SiNbN2 (P3m1)

SiNbN2 was modelled from TiNbN2 (P3m1; itself made from NbN by substitution) by replacing Ti by Si.

We optimised the atoms and lattice with plane-wave PBE in VASP, keeping the symmetry. For comparison we relaxed it with the machine-learned potential MACE-MPA-0.

Computing times, on virtual CPUs of a shared server
Method | k-points | One run
PBE (VASP) | 16×16×8 | 2.3 min on 1 CPU
MACE-MPA-0 | n/a | under 1 s on 1 CPU
One run is the wall time to compute the 4-atom cell from scratch, at fixed geometry with those k-points, plus any analysis of its bands, orbitals and charges, which differs between methods.

The Fermi velocity is from interpolated bands, which at times puts it 10 to 20% too low. The density of states is a broadened average over interpolated bands, and can be 20% or more from the value at the Fermi level itself.

Property | Method and value
Formation energy (eV/atom) | PBE gives −0.710, MACE-MPA-0 gives −0.790
Volume per atom (Å³) | PBE gives 11.13, MACE-MPA-0 gives 11.32
Bulk modulus (GPa) | MACE-MPA-0 gives 231
Density of states at E_F (states/eV per atom) | PBE gives 0.66
Mean Fermi velocity (10⁵ m/s) | PBE gives 2.3

It has no band gap in PBE, and the states at the Fermi level are mainly Nb d.

At 0 K, MACE-MPA-0 finds no imaginary vibration in a supercell of 16 atoms.

data_SiNbN2
_symmetry_space_group_name_H-M 'P3m1'
_symmetry_Int_Tables_number 156
_cell_length_a 2.964
_cell_length_b 2.964
_cell_length_c 5.854
_cell_angle_alpha 90
_cell_angle_beta 90
_cell_angle_gamma 120
loop_
_atom_site_label
_atom_site_fract_x
_atom_site_fract_y
_atom_site_fract_z
N1 0.3333 0.6667 0.3065
N2 0.6667 0.3333 0.9171
Si1 0.3333 0.6667 0.016
Nb1 0.6667 0.3333 0.5305